Monoclinic Cd3HgZn2Te6 from first principles

Cd3HgZn2Te6 was modelled from Cd3HgZn2S6 (Cm; itself made from CdS by substitution) by replacing S by Te.

The geometry is from r2SCAN (VASP, 450 eV cutoff) under symmetry constraints. Single-point runs followed with the hybrid HSE06@PBE (GPAW). Values from PBE (VASP) follow a separate relaxation.

Computing times, on virtual CPUs of a shared server
Method | k-points | One run
r2SCAN (VASP) | 6×6×3 | not given
r2SCAN (GPAW) | 6×6×3 | 23 min on 8 CPUs
PBE (VASP) | 6×6×3 | not given
LAK (VASP) | 6×6×3 | not given
HSE06@PBE (GPAW) | 3×3×2 | 4.6 min on 6 CPUs
One run is the wall time to compute the 12-atom cell from scratch, at fixed geometry with those k-points, plus any analysis of its bands, orbitals and charges, which differs between methods.

Spin-orbit coupling is left out of the properties listed below, though the crystal holds Hg and Te.

Property | r2SCAN | HSE06@PBE | PBE
Band gap (eV) | 0.82 | 1.12 | 0.30
Formation energy (eV/atom) | −0.483 | n/a | −0.392
Volume per atom (Å³) | 32.98 | n/a | 34.03
Harmonic-mean electron mass (m_e) | 0.080 | n/a | 0.037
Harmonic-mean hole mass (m_e) | 0.20 | n/a | 0.10

In r2SCAN the gap is direct; the valence edge is mainly Te p; the conduction edge is mainly Te s, Zn s and Hg s.

At 0 K, the machine-learned potential PET-OMAD-S finds no imaginary vibration in a supercell of 24 atoms.

data_Cd3HgZn2Te6
_symmetry_space_group_name_H-M 'Cm'
_symmetry_Int_Tables_number 8
_cell_length_a 16.832
_cell_length_b 4.517
_cell_length_c 10.829
_cell_angle_alpha 90
_cell_angle_beta 105.96
_cell_angle_gamma 90
loop_
_atom_site_label
_atom_site_fract_x
_atom_site_fract_y
_atom_site_fract_z
Te1 0.2587 0 0.4092
Te2 0.9908 0 0.3391
Te3 0.9249 0 0.7227
Te4 0.6593 0 0.6761
Te5 0.5984 0 0.0857
Te6 0.3187 0 0.0162
Zn1 0.113 0 0.2267
Zn2 0.7759 0 0.552
Cd1 0.3867 0 0.284
Cd2 0.0568 0 0.6069
Cd3 0.7182 0 0.9462
Hg1 0.4447 0 0.889